Crystal record: ScSbO4 (P21/c)

The starting structure is a calculated one from the Open Quantum Materials Database.

Structure relaxed by r2SCAN in our DFT code. Also run on that structure: G0W0@HSE06 (VASP).

Computing times, on virtual CPUs of a shared AMD EPYC server
Method | k-points | One run
r2SCAN (our DFT code) | 5×6×5 | 49 s on 1 CPU
r2SCAN+D3(BJ) (our DFT code) | 5×6×5 | 25 s on 1 CPU
MGGAC (VASP) | 5×6×5 | not given
DSH (VASP) | 3×3×3 | not given
HSE06 (our DFT code) | 3×4×3 | 59 s on 1 CPU
G0W0@HSE06 (VASP) | 2×3×3 | not given
evGW0@r2SCAN (VASP) | 2×3×3 | not given
RPA@r2SCAN (VASP) | n/a | not given
G0W0+BSE (VASP) | 5×5×5 | not given
One run is the wall time to compute the 12-atom cell from scratch, at fixed geometry with those k-points, plus any analysis of its bands, orbitals and charges, which differs between methods. One run of DSH (VASP) leaves out the run for its permittivity. Semilocal runs correct the energies, forces and stresses of HSE06 (our DFT code) for a coarse k-mesh, and a single run's time leaves them out. The time of a method with +BSE in its name includes its semilocal bands and screening, but not the run whose gap it borrows. The RPA's time for a cell covers about twenty starts of its program, on the primitive cell and several k-meshes, which count as one run.

The G0W0@HSE06 gap is rough, as its basis and k-mesh aren't fully converged. Spin-orbit coupling is left out of the properties listed below, though the crystal holds Sb. For the thermal conductivity, force constants were fitted to randomly displaced supercells, with k-meshes of their own, for the phonons' Boltzmann equation with three-phonon, four-phonon and isotope scattering. The crystal is perfect, ordered and at its 0 K volume, and conduction and scattering by electrons are left out. With r2SCAN or PBEsol, half of about 90 measured crystals came within a fifth and nine in ten within a factor of 2, not counting the softest and most anharmonic, for which no value is given. A learned potential lacks long-range dipole forces, and is typically 10 to 25% from DFT.

The crystal is monoclinic (P21/c). Its primitive cell in POSCAR format:
ScSbO4
1.0
5.7069 0 -0.006
0 4.73 0
-2.0805 0 5.2587
O Sc Sb
8 2 2
Direct
0.1702 0.1798 0.3637
0.8298 0.8202 0.6363
0.8298 0.6798 0.1363
0.1702 0.3202 0.8637
0.3568 0.7115 0.6683
0.6432 0.2885 0.3317
0.6432 0.2115 0.8317
0.3568 0.7885 0.1683
0 0 0
0 0.5 0.5
0.5 0 0.5
0.5 0.5 0

At 0 K, r2SCAN finds no imaginary vibration at the zone centre. The RPA's numerical error is about 5 meV per atom in a crystal with a clear gap and 15 in one without, or at times three times that, so it doesn't resolve smaller differences. In RPA@r2SCAN (VASP), at the r2SCAN geometry, this crystal's formation energy from the elements is −2.571 eV/atom.

Band gap (eV): r2SCAN gives 3.00, G0W0@HSE06 gives 4.90
Formation energy (eV/atom): r2SCAN gives −2.562
Volume per atom (Å³): r2SCAN gives 11.82
Mean lattice thermal conductivity at 300 K (W/(m K)): r2SCAN gives 21.5

In r2SCAN the gap is direct; the valence edge is mainly O p. The self-consistent evGW0@r2SCAN in the program VASP gives a band gap of 4.68 eV. Excitons were added by the Bethe-Salpeter equation (G0W0+BSE, in VASP), on r2SCAN bands moved rigidly to the gap of G0W0@HSE06. The equation's k-mesh and limited bands can put its refractive index 5% off, or 10% near the absorption edge. Too narrow a borrowed gap puts the excitons too low by as much, and an index too high. In G0W0+BSE, the mean refractive index at 589 nm is 1.98.